Relaxed structures: MnNiAgGa

In MnNiAgGa, every Ga atom was replaced by Al, Cd or In. Each began in the structure of MnNiAgGa, and the atoms and the lattice relaxed within its symmetry.

MnNiAgGa (P4mm), spin-polarized, relaxed in PBE (GPAW):
{"group": "P4mm", "cell": {"a": 2.856, "c": 6.923}, "sites": [["Ag", "1b", 0.5, 0.5, 0.2389], ["Ga", "1b", 0.5, 0.5, 0.766], ["Mn", "1a", 0, 0, 0.5238], ["Ni", "1a", 0, 0, 0.9712]]}

MnNiAgCd (P4mm), held on the lattice of MnNiAgGa, spin-polarized, relaxed in PBE (GPAW):
{"group": "P4mm", "cell": {"a": 2.856, "c": 6.926}, "sites": [["Ag", "1b", 0.5, 0.5, 0.2382], ["Cd", "1b", 0.5, 0.5, 0.7651], ["Mn", "1a", 0, 0, 0.4937], ["Ni", "1a", 0, 0, 0.003]]}
